CoMnP (P-62m)

This crystal was derived from CuMnP (Amm2; itself made from MnNiAs by substitution) by replacing Cu by Co.

Method
VASP relaxed the cell in PBEsol, with PBE PAW potentials (P, Mn_pv, Co), a 500 eV cutoff, Gaussian smearing of 0.1 eV. A copy was also relaxed with the machine-learned potential MACE-MPA-0.

Computing times, on virtual CPUs of a shared server
Method | k-points | One run
PBEsol (VASP) | 10×6×6 | 3.3 min on 2 CPUs
MACE-MPA-0 | n/a | under 1 s on 1 CPU
One run is the wall time to compute the 9-atom cell from scratch, at fixed geometry with those k-points, plus any analysis of its bands, orbitals and charges, which differs between methods.

The density of states is a broadened average over interpolated bands, and can be 20% or more from the value at the Fermi level itself. The formation energy's elemental references include antiferromagnetic fcc Mn and orthorhombic P. The spins were started parallel, and another order may lie lower.

Structure
Hexagonal, P-62m (No. 189), with a = 5.769 Å, c = 3.389 Å
P 2c (1/3, 2/3, 0), 1b (0, 0, 1/2)
Mn 3g (0, 0.5929, 1/2)
Co 3f (0, 0.2552, 0)

Stability
At 0 K, MACE-MPA-0 finds no imaginary vibration in a supercell of 18 atoms.

Properties
Formation energy (eV/atom): PBEsol gives −0.690, MACE-MPA-0 gives −0.654
Spin moment per atom (μB): PBEsol gives 0.97
Volume per atom (Å³): PBEsol gives 10.85, MACE-MPA-0 gives 11.21
Bulk modulus (GPa): MACE-MPA-0 gives 147
Density of states at E_F (states/eV per atom): PBEsol gives 0.60

It has no band gap in PBEsol, and the states at the Fermi level are mainly Mn d and Co d.